Crystal record: KCoF4 (Amm2)

The starting structure is that of CsCrF4 (P-62m), with Cr replaced by Co, and Cs replaced by K.

Method
VASP relaxed the atoms and the lattice in PBE+U, with PBE PAW potentials (F, K_sv, Co), a 520 eV cutoff, Gaussian smearing of 0.05 eV, U = 3.32 eV on Co d and 3×3×6 k-points along the computed cell's own vectors. r2SCAN was run once at that geometry, with no U, from the same starting spins. The spins are collinear and spin–orbit coupling is left out, so no moment has an orbital part. An atom's moment is the part within a sphere round it, so the atoms' moments needn't add up to the cell's. In a test, such moments on V to Ni lay typically 0.2 to 0.4 μB from measured ordered moments. In a test, a search of spin orders like the one below ended with antiparallel spins for three in four known antiferromagnets, and with parallel ones for seven in eight ferromagnets.

Computing times, on virtual CPUs of a shared Intel Xeon server
Method | k-points | Work | Runs | Total CPU time
PBE+U (VASP) | 3×3×6 | 1 cell of 18 atoms, relaxed | 17 | 5.3 h
r2SCAN (VASP) | 3×3×6 | 1 cell of 18 atoms, fixed geometry | 1 | 9.6 h
A total includes any relaxation, mostly from another method's geometry, and further runs for band edges, spin states, other properties or references, whose cells and meshes can differ.

A machine-learned potential finds that the relaxed structure, once disturbed, distorts and gains about 19 meV per atom or more. The relaxed crystal lies within 0.1 Å of the higher symmetry P-62m. In a test of crystals so near a higher symmetry, about one in twenty had stopped over 1 meV per atom short of its minimum. The PBE+U formation energy is against the pure elements, each relaxed by the same method but with no U on Co. It includes the fitted corrections of Wang et al. (2021) that the Materials Project uses: −0.462 eV for each F and −1.638 eV for each Co. In a test on known compounds, such values lay typically 0.05 eV per atom from measured enthalpies, and over 0.18 in one case of ten. It doesn't show whether the crystal is stable against other compounds.

Structure
The crystal is orthorhombic, Amm2 (No. 38), with a = 3.942 Å, b = 15.814 Å, c = 9.062 Å. These and the sites are of the conventional cell, and the computed one has 18 atoms.

Element | Site | Position | Spin moment in PBE+U (μB) | Spin moment in r2SCAN (μB)
F | 4d | 0, 0.2692, 0.4454 | 0.18 | 0.20
F | 4d | 0, 0.3546, 0.1815 | 0.19 | 0.21
F | 4d | 0, 0.0875, 0.3759 | −0.18 | −0.20
F | 2a | 0, 0, 0.8160 | 0.13 | 0.14
F | 4d | 0, 0.0881, 0.0881 | 0.00 | 0.01
F | 2b | 1/2, 0, 0.2401 | −0.13 | −0.14
F | 4e | 1/2, 0.3807, 0.3805 | 0.13 | 0.14
K | 4e | 1/2, 0.2118, 0.2107 | 0.00 | 0.00
K | 2b | 1/2, 0, 0.5788 | 0.00 | 0.00
Co | 4d | 0, 0.3797, 0.3793 | 3.27 | 3.23
Co | 2a | 0, 0, 0.2420 | −3.25 | −3.21

Results
Net spin moment of the 18-atom cell: PBE+U gives 4.00 μB, r2SCAN gives 4.00 μB
Formation energy: PBE+U gives −2.523 eV/atom
Volume: PBE+U gives 15.69 Å³ per atom

In PBE+U the state given has antiparallel spins that don't cancel, and a gap at the computed k-points. Its spins started with sizes of 4 μB on Co. The crystal was first relaxed from a start with parallel spins, and one other pattern of signs was then tried at that geometry. That lay 28 meV per atom of Co below the first state, so it was relaxed in its turn and is the one given. The first had parallel spins, with a net moment of 12.00 μB for this cell. An order that wasn't tried may lie lower. The same was done from low starting moments on Co, which ended 83 meV per atom higher, with no moment on Co. The relaxation kept the symmetry of the atoms and their starting spins. Any distortions of under 0.02 Å were then averaged out. The crystal started in the space group P-62m and ended in Amm2. That change may belong to this one state at 0 K, and need not be seen in a sample.